Relaxed structures: Si3GeSn2

One point defect at a time was put into Si3GeSn2: Sn-on-Si antisite (site 4 of 6); Sn vacancy (site 3 of 4). The perfect cell has 24 atoms. Its lattice was held, and the atoms relaxed.

Si3GeSn2 (P1), relaxed in PBEsol (VASP):
24
Lattice="0 8.2551 0 7.1664 4.1276 -0.0002 -3.5452 2.0638 -10.0539" pbc="T T T"
Si -1.244 6.193 -9.291
Si -1.244 10.32 -9.291
Sn 2.497 8.258 -9.085
Sn 2.497 12.386 -9.085
Ge 1.032 6.194 -8.491
Ge 1.032 10.322 -8.491
Si -2.175 4.128 -8.34
Si -2.175 8.255 -8.34
Sn 1.086 6.191 -5.91
Ge 4.995 8.253 -5.89
Sn 1.086 10.319 -5.91
Ge 4.995 12.381 -5.89
Sn 3.675 6.189 -4.997
Sn 3.675 10.317 -4.997
Si -0.004 4.126 -4.921
Si -0.004 8.254 -4.921
Si 0.119 4.126 -2.596
Si 0.119 8.254 -2.596
Si 3.443 6.192 -2.39
Si 3.443 10.32 -2.39
Sn 5.987 6.189 -1.778
Sn 5.987 10.317 -1.778
Si 2.335 4.128 -1.662
Si 2.335 8.255 -1.662

A neutral Sn-on-Si antisite (site 4 of 6) in Si3GeSn2 (P1), 24-atom cell, relaxed in PBEsol (VASP):
24
Lattice="0 8.2551 0 7.1664 4.1276 -0.0002 -3.5452 2.0638 -10.0539" pbc="T T T"
Sn -1.271 6.193 -9.318
Si -1.241 10.318 -9.286
Sn 2.508 8.262 -9.083
Sn 2.511 12.38 -9.078
Ge 1.038 10.319 -8.485
Ge 1.147 6.194 -8.436
Si -2.224 4.006 -8.295
Si -2.219 8.376 -8.263
Sn 1.099 6.195 -5.874
Ge 4.975 8.226 -5.894
Sn 1.083 10.316 -5.908
Ge 4.98 12.417 -5.835
Si -0.029 4.124 -4.958
Sn 3.683 10.304 -5.036
Sn 3.667 6.211 -4.938
Si -0.006 8.258 -4.91
Si 0.093 4.127 -2.648
Si 0.12 8.254 -2.588
Si 3.459 6.209 -2.375
Si 3.458 10.295 -2.442
Si 2.34 4.12 -1.853
Sn 5.999 6.191 -1.77
Sn 5.991 10.317 -1.775
Si 2.331 8.256 -1.656

A neutral Sn vacancy (site 3 of 4) in Si3GeSn2 (P1), 24-atom cell, relaxed in PBEsol (VASP):
23
Lattice="0 8.2551 0 7.1664 4.1276 -0.0002 -3.5452 2.0638 -10.0539" pbc="T T T"
Si -1.22 6.187 -9.343
Si -1.098 10.318 -9.201
Sn 2.473 12.356 -9.177
Sn 2.555 8.268 -9.067
Ge 1.046 6.198 -8.478
Si -2.155 8.257 -8.393
Si -2.104 4.127 -8.341
Ge 1.177 10.311 -8.16
Sn 1.148 6.193 -5.866
Ge 4.962 8.518 -5.899
Ge 4.934 12.117 -5.917
Sn 1.673 10.318 -5.407
Sn 3.814 6.209 -5.071
Si 0.013 4.081 -4.952
Si 0.002 8.318 -4.946
Si 3.11 10.312 -2.705
Si 0.007 4.18 -2.623
Si 0.024 8.197 -2.581
Si 3.376 6.191 -2.458
Sn 5.663 10.31 -1.951
Sn 5.91 6.196 -1.78
Si 2.236 4.142 -1.722
Si 2.275 8.245 -1.661
